Relaxed structures: Fe3Al2Ge

In Fe3Al2Ge, one Fe atom in 18 was replaced by Ni, Cu or Ru. All runs used one cell of 36 atoms, in which the atoms and the lattice relaxed.

Ni substituting for Fe in Fe3Al2Ge (P63/mmc), 1 in 18, spin-polarized, relaxed in r2SCAN:
{"group": "C2", "cell": {"a": 14.584, "b": 8.456, "c": 8.977, "beta": 122.77}, "sites": [["Al", "4c", 0.0606, 0.0828, 0.1824], ["Al", "4c", 0.0613, 0.2499, 0.6844], ["Al", "4c", 0.1048, 0.752, 0.3158], ["Al", "4c", 0.1062, 0.5816, 0.8186], ["Al", "4c", 0.2279, 0.5829, 0.183], ["Al", "4c", 0.2279, 0.7515, 0.6844], ["Fe", "2a", 0, 0.5895, 0], ["Fe", "4c", 0.0795, 0.831, 0.9963], ["Fe", "4c", 0.0812, 0.4989, 0.5008], ["Fe", "4c", 0.0859, 0.3302, 0], ["Fe", "4c", 0.0859, 0.0067, 0.4994], ["Fe", "4c", 0.1663, 0.0886, 0.9989], ["Fe", "4c", 0.1671, 0.2453, 0.5006], ["Fe", "4c", 0.2474, 0.0032, 0.4987], ["Fe", "4c", 0.2486, 0.3299, 0.0038], ["Ge", "4c", 0.0824, 0.916, 0.7458], ["Ge", "4c", 0.0837, 0.4178, 0.2496], ["Ge", "4c", 0.2492, 0.9161, 0.2476], ["Ni", "2b", 0, 0.7418, 0.5]]}

Ni substituting for Fe in Fe3Al2Ge (P63/mmc), 1 in 18, spin-polarized, relaxed in PBEsol:
{"group": "C2", "cell": {"a": 14.515, "b": 8.385, "c": 8.82, "beta": 123.27}, "sites": [["Al", "4c", 0.0604, 0.0831, 0.1812], ["Al", "4c", 0.0608, 0.2506, 0.6826], ["Al", "4c", 0.106, 0.5822, 0.8181], ["Al", "4c", 0.1065, 0.7502, 0.318], ["Al", "4c", 0.2271, 0.5829, 0.1811], ["Al", "4c", 0.2277, 0.7499, 0.6818], ["Fe", "2a", 0, 0.5926, 0], ["Fe", "4c", 0.0782, 0.8295, 0.9963], ["Fe", "4c", 0.0783, 0.4964, 0.5009], ["Fe", "4c", 0.0873, 0.3293, 0], ["Fe", "4c", 0.0881, 0.0061, 0.4999], ["Fe", "4c", 0.1666, 0.0926, 0], ["Fe", "4c", 0.1667, 0.2419, 0.5008], ["Fe", "4c", 0.2456, 0.0041, 0.499], ["Fe", "4c", 0.2474, 0.3288, 0.0038], ["Ge", "4c", 0.0825, 0.9193, 0.7471], ["Ge", "4c", 0.0835, 0.4185, 0.2499], ["Ge", "4c", 0.2493, 0.9173, 0.2479], ["Ni", "2b", 0, 0.7422, 0.5]]}

Cu substituting for Fe in Fe3Al2Ge (P63/mmc), 1 in 18, spin-polarized, relaxed in r2SCAN:
{"group": "C2", "cell": {"a": 14.62, "b": 8.468, "c": 8.99, "beta": 122.84}, "sites": [["Al", "4c", 0.0609, 0.0829, 0.1828], ["Al", "4c", 0.0613, 0.251, 0.6845], ["Al", "4c", 0.1069, 0.58, 0.8207], ["Al", "4c", 0.1069, 0.7514, 0.3154], ["Al", "4c", 0.2282, 0.5825, 0.1845], ["Al", "4c", 0.2299, 0.7509, 0.6841], ["Cu", "2b", 0, 0.742, 0.5], ["Fe", "2a", 0, 0.5895, 0], ["Fe", "4c", 0.0797, 0.831, 0.9962], ["Fe", "4c", 0.0805, 0.4961, 0.5009], ["Fe", "4c", 0.0855, 0.0054, 0.4995], ["Fe", "4c", 0.0859, 0.3307, 0.0009], ["Fe", "4c", 0.1665, 0.2443, 0.5004], ["Fe", "4c", 0.167, 0.0898, 0.0013], ["Fe", "4c", 0.247, 0.0024, 0.4985], ["Fe", "4c", 0.249, 0.3301, 0.0047], ["Ge", "4c", 0.0832, 0.922, 0.7488], ["Ge", "4c", 0.0833, 0.4184, 0.2502], ["Ge", "4c", 0.2499, 0.9154, 0.2482]]}

Cu substituting for Fe in Fe3Al2Ge (P63/mmc), 1 in 18, spin-polarized, relaxed in PBEsol:
{"group": "C2", "cell": {"a": 14.547, "b": 8.378, "c": 8.834, "beta": 123.29}, "sites": [["Al", "4c", 0.0605, 0.2498, 0.6808], ["Al", "4c", 0.061, 0.4182, 0.1831], ["Al", "4c", 0.1073, 0.747, 0.3213], ["Al", "4c", 0.1083, 0.9172, 0.8164], ["Al", "4c", 0.2273, 0.7492, 0.682], ["Al", "4c", 0.2302, 0.9167, 0.1819], ["Cu", "2a", 0, 0.9086, 0], ["Fe", "2b", 0, 0.7593, 0.5], ["Fe", "4c", 0.0779, 0.6614, 0.001], ["Fe", "4c", 0.0782, 0.9956, 0.4959], ["Fe", "4c", 0.0874, 0.4966, 0.5006], ["Fe", "4c", 0.0886, 0.169, 0], ["Fe", "4c", 0.1661, 0.4075, 0.001], ["Fe", "4c", 0.1675, 0.261, 0.5025], ["Fe", "4c", 0.2458, 0.1699, 0.9992], ["Fe", "4c", 0.2479, 0.4959, 0.5047], ["Ge", "4c", 0.083, 0.5852, 0.7502], ["Ge", "4c", 0.0832, 0.0922, 0.2502], ["Ge", "4c", 0.2495, 0.0837, 0.7478]]}

Ru substituting for Fe in Fe3Al2Ge (P63/mmc), 1 in 18, spin-polarized, relaxed in r2SCAN:
{"group": "C2", "cell": {"a": 14.597, "b": 8.53, "c": 8.994, "beta": 122.76}, "sites": [["Al", "4c", 0.0611, 0.2506, 0.6838], ["Al", "4c", 0.0616, 0.084, 0.1832], ["Al", "4c", 0.1038, 0.7497, 0.317], ["Al", "4c", 0.1065, 0.5829, 0.8198], ["Al", "4c", 0.226, 0.7499, 0.6834], ["Al", "4c", 0.2273, 0.5844, 0.1838], ["Fe", "2a", 0, 0.5888, 0], ["Fe", "4c", 0.0799, 0.8306, 0.9982], ["Fe", "4c", 0.0816, 0.4915, 0.4999], ["Fe", "4c", 0.0858, 0.3304, 0.999], ["Fe", "4c", 0.0866, 0.0118, 0.4999], ["Fe", "4c", 0.1674, 0.0893, 0.0015], ["Fe", "4c", 0.1697, 0.2448, 0.5002], ["Fe", "4c", 0.2477, 0.0025, 0.4999], ["Fe", "4c", 0.2478, 0.331, 0.0008], ["Ge", "4c", 0.0835, 0.9217, 0.75], ["Ge", "4c", 0.0846, 0.4152, 0.249], ["Ge", "4c", 0.2482, 0.915, 0.249], ["Ru", "2b", 0, 0.7406, 0.5]]}

Ru substituting for Fe in Fe3Al2Ge (P63/mmc), 1 in 18, spin-polarized, relaxed in PBEsol:
{"group": "C2", "cell": {"a": 14.499, "b": 8.47, "c": 8.842, "beta": 123.13}, "sites": [["Al", "4c", 0.0609, 0.2507, 0.6826], ["Al", "4c", 0.0611, 0.0841, 0.1816], ["Al", "4c", 0.1053, 0.7494, 0.3177], ["Al", "4c", 0.1068, 0.5822, 0.8206], ["Al", "4c", 0.2266, 0.5842, 0.182], ["Al", "4c", 0.2269, 0.7496, 0.6828], ["Fe", "2a", 0, 0.5921, 0], ["Fe", "4c", 0.0786, 0.8287, 0.9985], ["Fe", "4c", 0.0799, 0.4896, 0.5002], ["Fe", "4c", 0.0875, 0.3292, 0.9991], ["Fe", "4c", 0.0881, 0.0129, 0.5001], ["Fe", "4c", 0.1673, 0.0931, 0.0014], ["Fe", "4c", 0.1697, 0.2421, 0.5005], ["Fe", "4c", 0.246, 0.0038, 0.5], ["Fe", "4c", 0.2462, 0.3295, 0.0006], ["Ge", "4c", 0.0836, 0.9231, 0.7511], ["Ge", "4c", 0.0842, 0.4162, 0.2484], ["Ge", "4c", 0.2478, 0.9163, 0.248], ["Ru", "2b", 0, 0.7385, 0.5]]}
